Relaxed structures: SnWO5

Hydrostatic pressure was applied to SnWO5. The atoms and the lattice relaxed at each pressure.

SnWO5 (Pm), at 4 GPa, relaxed in PBE (VASP):
{"group": "Pm", "cell": {"a": 3.774, "b": 3.771, "c": 6.641, "beta": 95.26}, "sites": [["O", "1a", 0.2534, 0, 0.9133], ["O", "1a", 0.3549, 0, 0.497], ["O", "1a", 0.7895, 0, 0.1823], ["O", "1b", 0.3032, 0.5, 0.2108], ["O", "1b", 0.8122, 0.5, 0.7068], ["Sn", "1a", 0.7089, 0, 0.7654], ["W", "1a", 0.278, 0, 0.2244]]}

SnWO5 (Pm), at 8 GPa, relaxed in PBE (VASP):
{"group": "Pm", "cell": {"a": 3.733, "b": 3.749, "c": 6.504, "beta": 93.52}, "sites": [["O", "1a", 0.262, 0, 0.9139], ["O", "1a", 0.3375, 0, 0.5063], ["O", "1a", 0.7816, 0, 0.1842], ["O", "1b", 0.2944, 0.5, 0.2149], ["O", "1b", 0.8259, 0.5, 0.6919], ["Sn", "1a", 0.7282, 0, 0.76], ["W", "1a", 0.2705, 0, 0.2289]]}

SnWO5 (Pm), at 12 GPa, relaxed in PBE (VASP):
{"group": "Pm", "cell": {"a": 3.698, "b": 3.733, "c": 6.405, "beta": 92.34}, "sites": [["O", "1a", 0.2681, 0, 0.9143], ["O", "1a", 0.3267, 0, 0.5132], ["O", "1a", 0.7771, 0, 0.184], ["O", "1b", 0.2883, 0.5, 0.2181], ["O", "1b", 0.8297, 0.5, 0.6813], ["Sn", "1a", 0.7434, 0, 0.7567], ["W", "1a", 0.2668, 0, 0.2324]]}

SnWO5 (Pm), at 16 GPa, relaxed in PBE (VASP):
{"group": "Pm", "cell": {"a": 3.658, "b": 3.712, "c": 6.339, "beta": 90.83}, "sites": [["O", "1a", 0.2774, 0, 0.9148], ["O", "1a", 0.3334, 0, 0.5178], ["O", "1a", 0.771, 0, 0.177], ["O", "1b", 0.2406, 0.5, 0.2245], ["O", "1b", 0.8364, 0.5, 0.6728], ["Sn", "1a", 0.7647, 0, 0.7571], ["W", "1a", 0.2764, 0, 0.236]]}
